Relaxed structures: La2O3

One point defect at a time was put into La2O3: O vacancy (6-fold site); La vacancy; F interstitial. The perfect cell has 30 atoms. Its lattice was held, and the atoms relaxed.

A neutral O vacancy (6-fold site) in La2O3 (P-3m1), 30-atom cell, relaxed in r2SCAN (VASP):
{"group": "P-31m", "cell": {"a": 6.809, "c": 12.238}, "sites": [["La", "6k", 0, 0.332, 0.3787], ["La", "6k", 0, 0.3414, 0.8736], ["O", "1b", 0, 0, 0.5], ["O", "2c", "1/3", "2/3", 0], ["O", "2d", "1/3", "2/3", 0.5], ["O", "6k", 0, 0.3268, 0.1788], ["O", "6k", 0, 0.3368, 0.6744]]}

A neutral La vacancy in La2O3 (P-3m1), 30-atom cell, spin-polarized, relaxed in r2SCAN (VASP):
{"group": "P31m", "cell": {"a": 6.809, "c": 12.238}, "sites": [["La", "1a", 0, 0, 0.3904], ["La", "2b", "1/3", "2/3", 0.3791], ["La", "2b", "1/3", "2/3", 0.8758], ["La", "3c", 0, 0.3317, 0.1246], ["La", "3c", 0, 0.3374, 0.6286], ["O", "1a", 0, 0, 0.17], ["O", "1a", 0, 0, 0.6004], ["O", "2b", "1/3", "2/3", 0.1838], ["O", "2b", "1/3", "2/3", 0.6772], ["O", "3c", 0, 0.3197, 0.3229], ["O", "3c", 0, 0.3476, 0.8206], ["O", "3c", 0, 0.6262, 0.0178], ["O", "3c", 0, 0.6268, 0.4956]]}

A neutral F interstitial in La2O3 (P-3m1), 30-atom cell, spin-polarized, relaxed in r2SCAN (VASP):
{"group": "P-31m", "cell": {"a": 6.809, "c": 12.238}, "sites": [["F", "1b", 0, 0, 0.5], ["La", "6k", 0, 0.3204, 0.6238], ["La", "6k", 0, 0.3359, 0.1272], ["O", "2e", 0, 0, 0.2482], ["O", "4h", "1/3", "2/3", 0.2422], ["O", "6k", 0, 0.3325, 0.9281], ["O", "6k", 0, 0.3526, 0.4206]]}

A neutral F interstitial in La2O3 (P-3m1), 30-atom cell, spin-polarized, relaxed in PBEsol (GPAW):
{"group": "P-31m", "cell": {"a": 6.771, "c": 12.087}, "sites": [["F", "1a", 0, 0, 0], ["La", "6k", 0, 0.3204, 0.1244], ["La", "6k", 0, 0.3362, 0.6276], ["O", "2e", 0, 0, 0.2517], ["O", "4h", "1/3", "2/3", 0.2576], ["O", "6k", 0, 0.3324, 0.4282], ["O", "6k", 0, 0.3521, 0.921]]}
